Relaxed structures from a DFT study of interstitial Zn in BeO (P63mc)

They can include metastable forms and reference structures, such as a clean host or a free molecule. Learned potentials proposed many of the starting structures, and made any amorphous part.

A periodic cell (Be52O52Zn, charge +2), relaxed in DD-RSH-CAM:
105
Lattice="6.7271 6.991 0 -2.6908 9.3213 0 4.0363 2.3303 8.741" pbc="T T T"
Be -0.011 6.214 0.002
Be 1.338 8.555 0.009
Be 1.355 13.171 0.012
Be 4.022 6.971 1.077
O 5.276 6.118 1.552
O 2.768 6.254 1.626
O 3.92 8.483 1.55
O 7.009 8.691 1.557
O 1.408 3.943 1.653
O 0.018 6.216 1.657
O -1.365 8.55 1.653
O 1.314 8.553 1.665
O 5.41 10.844 1.654
O 0.078 10.871 1.656
O 2.726 10.864 1.654
O 1.363 13.158 1.668
O 4.057 13.187 1.655
Be 2.717 3.086 2.198
Be 1.325 5.436 2.204
Be -0.018 7.768 2.198
Be -1.23 10.121 2.18
Be 1.373 10.11 2.204
Be 4.044 10.163 2.2
Be 6.826 10.162 2.179
Be 2.718 12.401 2.203
Be 5.405 12.413 2.194
Be 4.1 14.688 2.2
Be 4.048 5.269 2.286
Be 2.562 7.842 2.281
Zn 5.604 7.876 2.353
O 2.707 3.097 3.848
O 1.369 5.442 3.83
O -0.003 7.766 3.837
O 8.081 7.77 3.846
O 1.363 10.091 3.849
O 4.06 10.067 3.824
O 6.754 10.084 3.844
O 2.71 12.413 3.844
O 5.397 12.415 3.832
O 4.03 14.76 3.824
O 4.053 5.417 3.861
O 2.696 7.771 3.856
O 5.392 7.759 4.147
Be 4.053 3.849 4.402
Be 1.37 3.882 4.373
Be 2.7 6.21 4.394
Be 1.332 8.545 4.395
Be 0.021 10.867 4.378
Be 2.709 10.864 4.378
Be 5.404 10.866 4.372
Be 4.053 13.188 4.378
Be 6.732 13.206 4.371
Be 5.387 15.533 4.376
Be 5.397 6.172 4.47
Be 4.021 8.555 4.472
Be 6.779 8.558 4.485
O 4.045 3.864 6.041
O 2.708 6.214 6.02
O 1.351 8.533 6.025
O 9.438 8.535 6.041
O 2.716 10.865 6.016
O 5.401 10.864 6.023
O 8.093 10.879 6.034
O 4.059 13.196 6.019
O 6.739 13.206 6.012
O 5.387 15.532 6.027
O 5.395 6.171 6.072
O 4.017 8.553 6.077
O 6.76 8.551 6.09
Be 2.706 3.097 6.529
Be 5.361 7.742 6.534
Be 8.096 7.75 6.537
Be 1.388 10.077 6.524
Be 6.741 10.109 6.534
Be 2.722 12.415 6.545
Be 5.401 12.422 6.548
Be 8.085 12.455 6.522
Be 4.044 5.423 6.567
Be 2.689 7.761 6.577
Be 4.051 10.102 6.574
Be 4.056 14.736 6.574
Be 6.733 14.754 6.551
O 4.047 5.437 8.197
O 6.747 5.428 8.223
O 5.353 7.741 8.19
O 2.698 7.757 8.225
O 8.074 7.777 8.213
O 4.061 10.096 8.224
O 6.754 10.077 8.21
O 2.731 12.412 8.185
O 5.413 12.418 8.208
O 8.088 12.468 8.179
O 6.732 14.764 8.213
O 8.127 17.058 8.182
O 9.406 10.071 8.261
Be 6.642 8.486 8.541
Be 9.515 8.457 8.584
Be 8.063 10.981 8.584
Be 4.137 3.915 8.708
Be 5.397 6.197 8.735
Be 2.726 10.875 8.733
Be 4.074 13.194 8.738
Be 6.733 13.22 8.733
Be 9.448 13.21 8.737
Be 8.092 15.505 8.739

A periodic cell (Be52O52Zn, charge +1, net moment 1 μB), relaxed in DD-RSH-CAM:
105
Lattice="6.7271 6.991 0 -2.6908 9.3213 0 4.0363 2.3303 8.741" pbc="T T T"
Be 0.005 6.194 0.011
Be 2.708 6.206 0.002
Be 4.067 8.551 -0.001
Be 2.721 10.892 0.019
Be 1.364 13.236 0.007
Be 4.024 13.188 0.005
Be -0.016 1.581 0.054
Be 1.493 8.464 0.129
Be -1.489 8.472 0.176
Be -0.003 11.057 0.175
O 1.351 3.901 1.641
O 0.008 6.224 1.638
O 2.696 6.225 1.644
O 5.385 6.232 1.636
O 4.043 8.544 1.64
O 5.39 10.882 1.628
O 4.044 3.903 1.658
O -1.356 8.524 1.724
O 1.363 8.535 1.687
O 6.72 8.563 1.677
O 0.016 10.923 1.723
O 2.692 10.88 1.652
O 4.03 13.209 1.653
Be 2.692 3.154 2.22
Be 1.356 5.447 2.183
Be 4.043 5.462 2.176
Be 0.002 7.753 2.223
Be 2.718 7.762 2.213
Be 5.385 7.778 2.194
Be -1.354 10.118 2.221
Be 1.349 10.104 2.201
Be 4.054 10.095 2.159
Be 6.735 10.115 2.183
Be 2.689 12.438 2.193
Be 5.391 12.429 2.159
Be 4.009 14.766 2.205
O 2.677 3.129 3.83
O 1.357 5.449 3.827
O 4.036 5.473 3.811
O -0.002 7.763 3.844
O 2.697 7.778 3.84
O 5.387 7.778 3.832
O 8.073 7.788 3.843
O 1.315 10.08 3.798
O 4.057 10.084 3.784
O 6.74 10.105 3.815
O 5.41 12.428 3.785
O 4.03 14.805 3.8
O 2.692 12.436 3.864
Be 3.983 3.94 4.324
Be 2.677 10.796 4.278
Be 5.398 10.872 4.301
Be 4.103 13.271 4.279
Be 1.336 3.899 4.367
Be 2.691 6.232 4.371
Be 5.383 6.233 4.36
Be 1.338 8.536 4.373
Be 4.049 8.536 4.352
Be 6.73 8.558 4.366
Be -0.001 10.892 4.36
Be 6.747 13.207 4.353
Be 5.387 15.562 4.369
O 2.634 10.572 5.848
O 4.279 13.424 5.847
O 3.85 4.018 5.941
O 5.411 10.855 5.948
O 5.392 6.226 6.017
O 2.679 6.251 6.023
O 1.314 8.499 6.023
O 4.063 8.517 6.012
O 6.735 8.555 6.019
O 9.43 8.573 6.015
O 8.041 10.886 6.019
O 6.759 13.197 6.013
O 5.419 15.608 6.021
Zn 2.725 12.419 6.333
Be 4.034 10.063 6.392
Be 5.409 12.45 6.388
Be 2.65 3.14 6.537
Be 4.009 5.492 6.542
Be 2.683 7.776 6.544
Be 5.397 7.772 6.543
Be 8.09 7.804 6.546
Be 1.311 10.031 6.517
Be 6.732 10.098 6.528
Be 8.08 12.438 6.547
Be 4.093 14.842 6.517
Be 6.721 14.751 6.544
Be 4.017 11.675 7.862
O 4.05 5.439 8.206
O 6.736 5.473 8.214
O 2.699 7.788 8.207
O 5.382 7.792 8.204
O 8.082 7.783 8.207
O 6.756 10.093 8.209
O 9.447 10.114 8.203
O 8.071 12.434 8.209
O 6.717 14.745 8.211
O 8.06 17.08 8.214
O 4.046 10.172 8.254
O 5.333 12.395 8.265
O 2.758 12.401 8.486
Be 5.377 6.246 8.738
Be 9.406 8.56 8.737
Be 9.425 13.214 8.734

A periodic cell (Be52O52Zn), relaxed in DD-RSH-CAM:
105
Lattice="6.7271 6.991 0 -2.6908 9.3213 0 4.0363 2.3303 8.741" pbc="T T T"
Be 0.011 6.22 0.013
Be 2.707 6.217 0.001
Be 2.697 10.875 0.029
Be 1.358 13.23 -0.001
Be 0.005 1.567 0.055
Be -1.455 8.478 0.188
Be 1.478 8.472 0.176
Be 0.005 11.037 0.202
O 1.358 3.906 1.638
O 5.377 6.238 1.628
O 4.039 8.54 1.639
O 5.395 10.878 1.617
O 4.032 13.215 1.642
O 4.042 3.906 1.654
O 0.012 6.213 1.65
O 2.697 6.223 1.653
O -1.354 8.521 1.747
O 1.373 8.514 1.738
O 6.709 8.563 1.683
O 2.701 10.885 1.67
O 0.007 10.94 1.757
Be 4.054 10.094 2.149
Be 5.393 12.427 2.145
Be 2.696 3.16 2.23
Be 1.353 5.447 2.19
Be 4.042 5.461 2.177
Be 0.001 7.742 2.238
Be 2.72 7.758 2.234
Be 5.377 7.783 2.195
Be -1.357 10.119 2.221
Be 1.341 10.098 2.195
Be 6.745 10.112 2.167
Be 2.691 12.44 2.186
Be 4.005 14.781 2.188
O 2.69 3.137 3.842
O 1.356 5.447 3.839
O 4.034 5.472 3.818
O 5.379 7.79 3.836
O 8.069 7.788 3.845
O 1.289 10.068 3.779
O 4.059 10.081 3.758
O 6.768 10.098 3.781
O 2.688 12.439 3.834
O 5.406 12.422 3.755
O 4.012 14.838 3.763
O -0.014 7.75 3.861
O 2.7 7.774 3.862
Be 2.657 10.785 4.239
Be 4.093 13.297 4.221
Be 4.011 3.93 4.342
Be 5.421 10.854 4.25
Be 1.348 3.899 4.373
Be 2.69 6.229 4.389
Be 5.375 6.247 4.359
Be 1.329 8.528 4.381
Be 4.045 8.557 4.383
Be 6.732 8.56 4.364
Be -0.004 10.891 4.36
Be 6.725 13.192 4.38
Be 5.378 15.56 4.371
O 4.287 13.515 5.73
O 2.576 10.523 5.76
O 5.479 10.808 5.836
O 3.916 3.988 5.962
O 2.682 6.243 6.035
O 5.385 6.25 6.014
O 1.294 8.472 6.031
O 4.059 8.557 6.03
O 6.745 8.554 6.016
O 9.426 8.57 6.014
O 8.071 10.879 6.023
O 6.716 13.163 6.032
O 5.421 15.624 6.024
Zn 2.825 12.372 6.342
Be 5.227 12.37 6.316
Be 4.024 10.239 6.358
Be 2.685 3.137 6.538
Be 4.023 5.478 6.545
Be 2.694 7.791 6.547
Be 5.383 7.802 6.544
Be 8.092 7.807 6.547
Be 1.307 10.017 6.497
Be 6.742 10.098 6.506
Be 6.7 14.716 6.549
Be 4.089 14.854 6.49
Be 8.054 12.434 6.553
Be 4.048 11.684 7.866
O 4.056 5.438 8.208
O 6.737 5.464 8.212
O 2.703 7.79 8.21
O 5.388 7.797 8.207
O 8.082 7.787 8.208
O 6.747 10.1 8.209
O 9.451 10.113 8.202
O 8.069 12.43 8.213
O 6.711 14.74 8.217
O 8.072 17.083 8.214
O 4.053 10.171 8.365
O 5.338 12.392 8.438
O 2.758 12.404 8.555
Be 5.386 6.246 8.73
Be 9.415 8.561 8.728
Be 8.098 10.877 8.735
Be 9.427 13.213 8.724
Be 8.061 15.521 8.734

A periodic cell (Be52O52Zn, charge -1, net moment 1 μB), relaxed in DD-RSH-CAM:
105
Lattice="6.7271 6.991 0 -2.6908 9.3213 0 4.0363 2.3303 8.741" pbc="T T T"
Be -0.044 1.547 0.032
Be -0.036 6.199 0.012
Be 2.639 6.226 0.048
Be 5.333 6.225 0.037
Be 4 8.542 0.018
Be -0.061 10.857 0.027
Be 2.648 10.866 0.025
Be 5.334 10.862 0.033
Be 1.288 13.197 0.004
Be 3.989 13.186 0.024
Be 1.277 3.873 0.066
O 1.401 8.531 1.538
O -0.046 6.178 1.624
O -1.474 8.475 1.561
O 6.668 8.551 1.634
O -0.011 10.893 1.628
O 1.293 3.875 1.697
O 3.994 3.877 1.672
O 2.64 6.208 1.688
O 5.312 6.221 1.661
O 4.015 8.543 1.663
O 2.647 10.85 1.668
O 5.326 10.875 1.669
O 3.973 13.17 1.653
Be 0.028 7.768 2.086
Be 1.275 10.044 2.138
Be 2.652 3.093 2.21
Be 1.3 5.427 2.225
Be 3.987 5.424 2.198
Be 2.686 7.753 2.2
Be 5.371 7.773 2.192
Be 3.995 10.091 2.204
Be 6.675 10.086 2.218
Be 2.635 12.397 2.196
Be 5.333 12.44 2.189
Be 3.947 14.727 2.169
Be -1.299 10.053 2.262
O 0.616 7.49 3.628
Be 0.119 8.939 3.655
O 7.914 8.281 3.751
O 5.338 12.498 3.843
O 3.719 14.637 3.778
O 2.702 3.126 3.874
O 1.358 5.334 3.871
O 3.963 5.405 3.856
O 2.887 7.725 3.885
O 5.386 7.778 3.86
O 1.336 9.988 3.856
O 4.005 10.107 3.865
O 6.598 10.225 3.869
O 2.627 12.358 3.858
Be 1.309 3.856 4.388
Be 4.004 3.867 4.393
Be 2.679 6.153 4.386
Be 5.256 6.197 4.376
Be 4.102 8.552 4.408
Be 6.621 8.697 4.389
Be 2.652 10.84 4.392
Be -0.146 10.939 4.447
Be 5.312 10.958 4.391
Be 3.944 13.192 4.373
Be 6.778 13.193 4.352
Be 1.627 8.337 4.529
Zn 5.148 15.618 4.539
O 2.653 6.201 6.049
O 2.639 10.86 6.037
O 5.328 10.905 6.043
O 8.031 10.869 6.048
O 3.973 13.214 6.045
O 6.692 13.224 6.022
O 3.996 3.881 6.05
O 5.318 6.213 6.054
O 1.375 8.503 6.091
O 4.025 8.549 6.062
O 6.672 8.566 6.062
O 9.361 8.552 6.078
O 5.246 15.547 6.462
Be 3.988 5.428 6.59
Be 2.694 7.742 6.627
Be 5.353 7.766 6.594
Be 1.293 10.081 6.571
Be 3.997 10.102 6.576
Be 6.684 10.111 6.572
Be 9.377 10.102 6.592
Be 2.642 12.419 6.576
Be 8.026 12.428 6.571
Be 5.334 12.459 6.557
Be 6.663 14.769 6.603
Be 8.007 7.796 6.682
Be 3.928 14.741 6.699
O 3.981 5.435 8.232
O 2.661 7.749 8.238
O 5.349 7.757 8.238
O 3.996 10.089 8.203
O 6.699 10.097 8.2
O 9.377 10.101 8.225
O 2.637 12.411 8.208
O 5.34 12.442 8.194
O 8.028 12.421 8.222
O 7.998 17.063 8.197
O 6.615 5.406 8.308
O 8.019 7.814 8.304
O 6.704 14.733 8.264
Be 2.613 10.852 8.728
Be 5.363 10.88 8.695

A periodic cell (Be52O52Zn, charge -2), relaxed in DD-RSH-CAM:
105
Lattice="6.7271 6.991 0 -2.6908 9.3213 0 4.0363 2.3303 8.741" pbc="T T T"
Be -0.005 1.516 0.004
Be 2.648 6.187 0.017
Be -1.361 8.521 0.026
Be 1.343 8.525 0.018
Be -0.004 10.843 0.013
Be 2.673 10.866 0.011
Be 5.375 10.872 0.008
Be 4.01 13.177 0.007
Be 1.334 3.802 0.113
Be -0.054 6.19 0.119
Be 4.068 8.555 0.065
O 4.021 3.844 1.643
O 5.369 6.144 1.603
O 1.32 8.521 1.65
O 6.721 8.505 1.627
O 2.669 10.855 1.638
O 5.386 10.862 1.631
O 4.011 13.163 1.65
O 1.378 3.793 1.699
O -0.058 6.214 1.739
O 2.711 6.195 1.669
O -1.376 8.516 1.653
O 4.041 8.532 1.658
O 0 10.836 1.653
Be 6.741 10.079 2.147
Be 2.697 3.051 2.216
Be 1.343 5.411 2.173
Be 4.017 5.4 2.182
Be 2.674 7.735 2.231
Be 5.361 7.694 2.157
Be -0.029 7.753 2.227
Be -1.359 10.064 2.199
Be 1.339 10.057 2.198
Be 4.026 10.08 2.175
Be 2.676 12.397 2.191
Be 5.362 12.392 2.249
Be 4.019 14.711 2.183
O 5.368 7.581 3.704
O 6.829 10.171 3.691
O 1.338 5.412 3.83
O 3.998 5.362 3.81
O -0.049 7.749 3.849
O 2.543 7.673 3.776
O 8.089 7.72 3.798
O 1.341 10.067 3.835
O 3.993 10.127 3.75
O 2.681 12.394 3.835
O 4.03 14.686 3.811
O 2.711 3.062 3.853
O 5.376 12.408 3.853
Be 5.357 6.113 4.318
Be 2.667 6.225 4.335
Be 6.636 8.671 4.321
Be 4.038 3.837 4.367
Be 1.379 3.885 4.354
Be 1.337 8.493 4.361
Be 5.422 10.554 4.394
Be -0.012 10.83 4.383
Be 2.697 10.827 4.364
Be 4.058 13.137 4.365
Be 6.702 13.169 4.356
Be 5.341 15.525 4.351
Be 4.454 8.71 4.544
O 7.319 8.989 5.827
O 5.334 5.878 5.934
O 3.57 8.678 5.916
Be 5.798 9.264 5.871
O 4.042 3.808 6.025
O 2.703 6.241 6.026
O 1.197 8.516 6.032
O 2.701 10.903 6.042
O 4.076 13.131 6.033
O 6.719 13.209 6.037
O 5.307 15.544 6.01
O 6.848 17.831 6.036
O 5.501 10.854 6.125
O 8.23 11.056 6.059
Be 2.741 3.076 6.545
Be 3.994 5.33 6.533
Be 2.539 7.778 6.524
Be 8.11 7.832 6.518
Be 1.373 10.06 6.55
Be 4.014 14.684 6.532
Be 6.64 14.762 6.547
Be 3.936 10.026 6.629
Be 2.708 12.401 6.557
Be 5.412 12.399 6.57
Be 8.112 12.518 6.57
Zn 5.225 7.599 6.716
Be 7.06 10.28 6.717
O 4.021 5.395 8.212
O 6.703 5.399 8.21
O 2.652 7.752 8.226
O 8.047 7.751 8.189
O 9.419 10.067 8.209
O 2.689 12.403 8.216
O 5.378 12.412 8.225
O 8.069 12.444 8.229
O 6.685 14.745 8.213
O 8.073 17.057 8.215
O 4.012 10.074 8.265
O 6.789 10.133 8.284
O 5.294 7.671 8.64
Be 9.401 8.503 8.725
Be 5.347 15.518 8.732

A periodic cell (Be52O52Zn, charge -3, net moment 1 μB), relaxed in DD-RSH-CAM:
105
Lattice="6.7271 6.991 0 -2.6908 9.3213 0 4.0363 2.3303 8.741" pbc="T T T"
Be 2.638 6.199 0.025
Be 5.312 6.209 0.002
Be -1.423 8.54 0
Be 3.988 8.539 0.036
Be 1.29 13.192 0.022
Be 1.267 3.862 0.063
Be -0.049 6.211 0.073
Be 2.66 10.849 0.06
Be 5.339 10.87 0.092
Be 3.998 13.194 0.052
O 6.301 8.696 1.409
O 0.138 10.926 1.498
O 5.302 6.214 1.648
O 1.394 8.448 1.555
O -1.441 8.493 1.581
O 1.32 3.85 1.685
O 4.007 3.87 1.687
O -0.041 6.204 1.691
O 2.643 6.166 1.685
O 3.918 8.53 1.674
O 2.666 10.849 1.675
O 5.231 10.973 1.659
O 3.968 13.216 1.674
Be 5.3 7.797 2.123
Be 2.658 3.05 2.223
Be 1.282 5.396 2.216
Be 3.994 5.403 2.197
Be 2.67 7.711 2.189
Be 0.009 7.895 2.217
Be 1.304 9.972 2.174
Be 4.025 10.113 2.203
Be 2.647 12.387 2.2
Be 5.333 12.434 2.207
Be 3.96 14.762 2.164
Be 6.965 9.76 2.332
Be -0.862 9.923 2.282
O 7.762 8.625 3.048
Be 0.242 9.267 3.716
O 5.358 7.765 3.812
O 1.678 9.791 3.838
O 3.847 14.663 3.788
O 2.665 3.128 3.898
O 1.338 5.401 3.874
O 4.005 5.373 3.863
O 2.832 7.625 3.878
O 0.3 7.656 3.868
O 4.081 10.092 3.881
O 2.649 12.35 3.866
O 5.341 12.492 3.881
O 6.621 10.244 3.971
Be 6.716 8.592 4.23
Be 2.057 1.55 4.366
Be 3.993 3.814 4.403
Be 1.294 3.886 4.423
Be 2.7 6.123 4.395
Be 5.314 6.202 4.364
Be 4.086 8.528 4.384
Be 2.715 10.801 4.397
Be 5.336 10.934 4.417
Be 3.969 13.194 4.381
Be 6.744 13.191 4.406
Be 1.627 8.335 4.535
Zn 5.111 15.906 4.527
O 5.341 6.217 6.038
O 2.645 10.858 6.05
O 3.974 13.202 6.048
O 4 3.878 6.05
O 2.657 6.193 6.054
O 1.353 8.49 6.113
O 3.992 8.534 6.058
O 9.365 8.569 6.144
O 5.306 10.904 6.077
O 8.026 10.885 6.068
O 6.704 13.187 6.063
O 6.588 8.597 6.259
O 5.341 15.441 6.391
Be 4.005 5.436 6.574
Be 2.684 7.743 6.641
Be 5.331 7.776 6.633
Be 7.988 7.794 6.569
Be 1.266 10.098 6.564
Be 3.986 10.091 6.588
Be 6.663 10.106 6.608
Be 9.356 10.078 6.578
Be 2.635 12.412 6.578
Be 5.338 12.434 6.572
Be 8.04 12.41 6.603
Be 3.97 14.738 6.656
Be 6.699 14.719 6.662
O 3.984 5.471 8.178
O 3.988 10.084 8.215
O 6.691 10.105 8.239
O 9.322 10.076 8.178
O 2.629 12.42 8.202
O 5.356 12.42 8.186
O 8.036 12.417 8.236
O 8.009 17.065 8.216
O 6.629 5.429 8.259
O 5.307 7.749 8.286
O 2.658 7.769 8.251
O 8.01 7.761 8.295
O 6.718 14.72 8.297
Be 3.906 3.91 8.699
Be 5.357 10.853 8.718
Be 4 13.204 8.71

A periodic cell (Be52O52Zn, charge -4), relaxed in DD-RSH-CAM:
105
Lattice="6.7271 6.991 0 -2.6908 9.3213 0 4.0363 2.3303 8.741" pbc="T T T"
Be 2.642 6.195 0.003
Be 3.992 8.548 0.048
Be 1.285 13.207 0.018
Be 3.99 13.196 0.049
Be 1.261 3.854 0.079
Be -0.057 6.203 0.093
Be 2.658 10.857 0.063
Be 5.331 10.874 0.091
O 6.302 8.702 1.412
O 1.429 8.421 1.529
O 0.152 10.928 1.488
O -1.452 8.49 1.561
O 1.326 3.832 1.693
O 4.01 3.865 1.694
O -0.046 6.162 1.682
O 2.644 6.156 1.691
O 5.308 6.217 1.655
O 3.927 8.53 1.682
O 2.677 10.854 1.664
O 5.22 10.975 1.651
O 3.969 13.219 1.672
Be 5.306 7.799 2.129
Be 2.663 3.032 2.24
Be 1.275 5.389 2.215
Be 3.996 5.4 2.191
Be 2.679 7.698 2.188
Be 1.27 9.908 2.191
Be 4.02 10.117 2.2
Be 2.648 12.381 2.191
Be 5.341 12.432 2.201
Be 3.968 14.765 2.162
Be 0.045 8.014 2.261
Be 6.994 9.735 2.341
Be -0.833 9.898 2.259
O 7.792 8.591 3.029
Be 0.24 9.288 3.714
O 0.349 7.628 3.832
O 5.369 7.769 3.809
O 1.711 9.787 3.798
O 3.864 14.675 3.79
O 2.675 3.135 3.9
O 1.347 5.383 3.878
O 4.018 5.375 3.865
O 2.848 7.622 3.884
O 4.09 10.093 3.883
O 2.656 12.356 3.862
O 5.346 12.489 3.881
O 6.629 10.232 3.953
Be 6.771 8.585 4.202
Be 3.993 3.816 4.4
Be 1.307 3.855 4.424
Be 2.704 6.12 4.39
Be 5.328 6.215 4.366
Be 4.097 8.526 4.384
Be 2.717 10.801 4.385
Be 5.348 10.928 4.408
Be 3.977 13.2 4.375
Be 6.759 13.193 4.385
Be 2.033 1.493 4.484
Be 1.622 8.34 4.517
Zn 5.125 15.926 4.537
O 5.329 6.222 6.044
O 2.637 10.858 6.043
O 3.968 13.206 6.044
O 3.997 3.884 6.053
O 2.652 6.191 6.054
O 1.35 8.492 6.108
O 3.973 8.534 6.06
O 5.302 10.916 6.071
O 8.018 10.887 6.074
O 6.701 13.195 6.053
O 9.361 8.586 6.167
Be 7.908 7.845 6.398
O 6.513 8.629 6.406
O 5.322 15.442 6.398
Be 4 5.439 6.575
Be 2.67 7.746 6.638
Be 1.247 10.096 6.554
Be 3.984 10.091 6.584
Be 6.649 10.122 6.638
Be 9.347 10.085 6.587
Be 2.631 12.412 6.571
Be 5.334 12.444 6.564
Be 8.033 12.414 6.599
Be 6.686 14.736 6.65
Be 5.296 7.777 6.673
Be 3.961 14.748 6.658
O 3.977 5.466 8.179
O 2.646 7.769 8.248
O 3.989 10.083 8.209
O 9.324 10.083 8.185
O 2.628 12.42 8.194
O 5.354 12.426 8.176
O 8.034 12.422 8.232
O 8.006 17.063 8.209
O 6.619 5.428 8.258
O 5.281 7.728 8.319
O 8.009 7.758 8.33
O 6.704 10.137 8.258
O 6.712 14.724 8.29
Be 3.904 3.908 8.704
Be 9.334 8.532 8.739
Be 2.609 10.864 8.733
Be 5.363 10.854 8.715
Be 4.004 13.208 8.709

A periodic cell (Be52O52Zn, charge +2), relaxed in HSE06:
105
Lattice="6.7271 6.991 0 -2.6908 9.3213 0 4.0363 2.3303 8.741" pbc="T T T"
Be 1.347 3.891 0.002
Be 0.008 6.2 0.029
Be 2.688 6.223 0.005
Be 5.376 6.242 0
Be 1.348 8.55 0.03
Be 4.025 8.562 0.006
Be 2.712 10.905 0.03
Be 5.382 10.89 0.004
Be 1.352 13.229 0.006
Be 4.04 13.228 0.009
Be -0.044 1.587 0.111
Be -1.342 8.529 0.101
Be 0.025 10.907 0.097
O 1.353 3.896 1.643
O 2.688 6.234 1.646
O 5.383 6.241 1.642
O 4.041 3.902 1.659
O 0.002 6.218 1.664
O -1.338 8.534 1.71
O 1.337 8.553 1.659
O 4.027 8.562 1.654
O 6.7 8.567 1.713
O 0.021 10.903 1.703
O 2.694 10.892 1.677
O 5.389 10.887 1.659
O 4.033 13.228 1.669
Be 4.045 10.105 2.149
Be 5.386 12.441 2.149
Be 2.692 3.131 2.192
Be 1.356 5.448 2.183
Be 4.035 5.469 2.167
Be 0.004 7.765 2.212
Be 2.687 7.78 2.186
Be 5.364 7.782 2.204
Be -1.344 10.112 2.203
Be 1.331 10.096 2.178
Be 6.753 10.11 2.17
Be 2.687 12.45 2.161
Be 4.026 14.8 2.175
O 2.683 3.123 3.823
O 1.346 5.45 3.84
O 4.033 5.479 3.81
O 2.685 7.799 3.841
O 1.305 10.084 3.821
O 4.051 10.131 3.834
O 6.769 10.092 3.82
O 5.373 12.417 3.836
O 4.03 14.822 3.82
O -0.007 7.763 3.858
O 5.37 7.79 3.853
O 8.074 7.782 3.854
O 2.714 12.433 3.889
Be 2.606 10.809 4.21
Be 5.48 10.829 4.192
Be 4.065 13.335 4.211
Be 3.965 3.952 4.33
Be 1.356 3.907 4.37
Be 2.682 6.247 4.363
Be 5.362 6.245 4.366
Be 1.331 8.538 4.376
Be 4.033 8.535 4.38
Be 6.732 8.538 4.372
Be -0.021 10.902 4.365
Be 6.753 13.221 4.382
Be 5.395 15.57 4.373
Be 4.051 11.657 5.427
O 3.768 4.055 5.922
O 2.795 10.797 5.922
O 4.176 13.175 5.923
O 5.385 6.192 6.024
O 2.653 6.284 6.021
O 4.045 8.514 6.035
O 1.341 8.579 6.029
O 6.716 8.56 6.026
O 9.432 8.585 6.024
O 5.31 10.921 5.996
O 7.986 10.903 6.023
O 6.759 13.243 6.037
O 5.391 15.56 6.027
Be 3.963 5.529 6.554
Be 5.393 7.749 6.568
Be 2.668 7.786 6.577
Be 8.075 7.793 6.563
Be 1.301 10.084 6.568
Be 6.728 10.085 6.571
Be 9.31 10.146 6.552
Be 8.081 12.459 6.57
Be 4.065 14.83 6.566
Be 6.74 14.797 6.576
Be 4.041 9.949 6.659
Be 5.525 12.517 6.662
Zn 2.479 12.571 6.725
O 4.033 5.442 8.211
O 6.733 5.429 8.195
O 2.689 7.786 8.224
O 5.385 7.769 8.206
O 8.075 7.786 8.203
O 4.033 10.099 8.234
O 6.709 10.114 8.198
O 9.415 10.126 8.205
O 8.071 12.447 8.22
O 5.392 12.45 8.238
O 6.734 14.781 8.222
O 8.09 17.123 8.2
O 2.696 12.439 8.511

A periodic cell (Be52O52Zn, charge -4), relaxed in r2SCAN with forces of up to 0.18 eV/Å left:
105
Lattice="6.7271 6.991 0 -2.6908 9.3213 0 4.0363 2.3303 8.741" pbc="T T T"
Be 1.284 13.205 0.01
Be 1.26 3.859 0.081
Be -0.055 6.209 0.096
Be 3.998 8.543 0.051
Be 2.655 10.85 0.069
Be 5.341 10.867 0.101
Be 3.99 13.195 0.05
O 6.305 8.698 1.405
O 1.424 8.419 1.529
O 0.147 10.93 1.488
O -1.457 8.49 1.557
O 1.319 3.842 1.696
O 4.01 3.863 1.691
O -0.048 6.175 1.688
O 2.645 6.157 1.691
O 5.311 6.218 1.655
O 3.928 8.529 1.687
O 2.676 10.845 1.675
O 5.246 10.962 1.67
O 3.97 13.214 1.675
Be 5.315 7.795 2.138
Be 2.662 3.032 2.239
Be 1.274 5.397 2.218
Be 3.999 5.399 2.192
Be 2.675 7.698 2.194
Be 1.261 9.912 2.199
Be 4.027 10.109 2.21
Be 2.646 12.377 2.195
Be 5.346 12.434 2.212
Be 3.973 14.766 2.166
Be 0.029 8.005 2.259
Be 6.967 9.759 2.34
Be -0.845 9.888 2.274
O 7.783 8.603 3.031
Be 0.216 9.272 3.715
O 0.35 7.612 3.829
O 5.367 7.773 3.813
O 1.691 9.8 3.818
O 3.878 14.678 3.792
O 2.687 3.12 3.901
O 1.352 5.376 3.878
O 4.026 5.375 3.864
O 2.849 7.623 3.881
O 4.082 10.095 3.887
O 2.662 12.359 3.863
O 5.345 12.49 3.885
O 6.623 10.237 3.963
Be 6.768 8.574 4.233
Be 1.312 3.848 4.423
Be 4.003 3.816 4.398
Be 2.705 6.116 4.391
Be 5.341 6.224 4.371
Be 4.095 8.532 4.387
Be 2.707 10.811 4.391
Be 5.34 10.933 4.413
Be 3.984 13.205 4.38
Be 6.752 13.187 4.389
Be 2.047 1.498 4.475
Be 1.617 8.335 4.526
Zn 5.118 15.96 4.533
O 5.328 6.227 6.043
O 2.636 10.858 6.045
O 3.967 13.209 6.043
O 3.999 3.885 6.05
O 2.65 6.193 6.053
O 1.347 8.489 6.112
O 3.969 8.536 6.057
O 9.365 8.581 6.14
O 5.298 10.92 6.072
O 8.021 10.887 6.07
O 6.703 13.193 6.054
Be 7.907 7.835 6.368
O 6.514 8.633 6.365
O 5.326 15.438 6.399
Be 1.247 10.09 6.546
Be 4 5.439 6.572
Be 2.671 7.742 6.644
Be 3.984 10.091 6.583
Be 6.652 10.129 6.624
Be 9.351 10.084 6.575
Be 2.632 12.412 6.568
Be 8.034 12.414 6.603
Be 5.335 12.45 6.564
Be 6.688 14.734 6.647
Be 3.959 14.752 6.65
Be 5.296 7.777 6.66
O 3.982 5.468 8.176
O 3.987 10.084 8.207
O 9.328 10.076 8.176
O 2.631 12.42 8.192
O 5.354 12.424 8.177
O 8.04 12.421 8.238
O 8.004 17.061 8.204
O 6.614 5.431 8.256
O 5.282 7.734 8.311
O 2.649 7.765 8.254
O 8.008 7.758 8.319
O 6.708 10.134 8.25
O 6.713 14.717 8.296
Be 3.915 3.903 8.697
Be 6.679 8.528 8.739
Be 9.334 8.53 8.735
Be 2.608 10.865 8.728
Be 5.361 10.854 8.713
Be 4.001 13.208 8.709
